Relaxed structures: YSc2N3

In YSc2N3, one Sc atom in 10 was replaced by Mg or Pb. All runs used one cell of 30 atoms, in which the atoms and the lattice relaxed.

Mg substituting for Sc in YSc2N3 (I4/mmm), 1 in 10, relaxed in PBEsol (VASP):
{"group": "I4", "cell": {"a": 7.318, "c": 13.802}, "sites": [["Mg", "2a", 0, 0, 0.9269], ["N", "2a", 0, 0, 0.1096], ["N", "2a", 0, 0, 0.4277], ["N", "2a", 0, 0, 0.7691], ["N", "8c", 0.1004, 0.6994, 0.5998], ["N", "8c", 0.103, 0.6984, 0.2721], ["N", "8c", 0.103, 0.6925, 0.9279], ["Sc", "2a", 0, 0, 0.2697], ["Sc", "8c", 0.0985, 0.7025, 0.7719], ["Sc", "8c", 0.0998, 0.6995, 0.4287], ["Y", "2a", 0, 0, 0.5999], ["Y", "8c", 0.0996, 0.7011, 0.0989]]}

Pb substituting for Sc in YSc2N3 (I4/mmm), 1 in 10, relaxed in PBEsol (VASP):
{"group": "I4", "cell": {"a": 7.373, "c": 13.914}, "sites": [["N", "2a", 0, 0, 0.119], ["N", "2a", 0, 0, 0.4286], ["N", "2a", 0, 0, 0.7646], ["N", "8c", 0.1011, 0.6987, 0.6024], ["N", "8c", 0.1033, 0.6973, 0.2722], ["N", "8c", 0.1087, 0.6822, 0.9273], ["Pb", "2a", 0, 0, 0.9296], ["Sc", "2a", 0, 0, 0.27], ["Sc", "8c", 0.0974, 0.7026, 0.427], ["Sc", "8c", 0.1006, 0.6973, 0.7686], ["Y", "2a", 0, 0, 0.5989], ["Y", "8c", 0.1008, 0.6994, 0.0999]]}
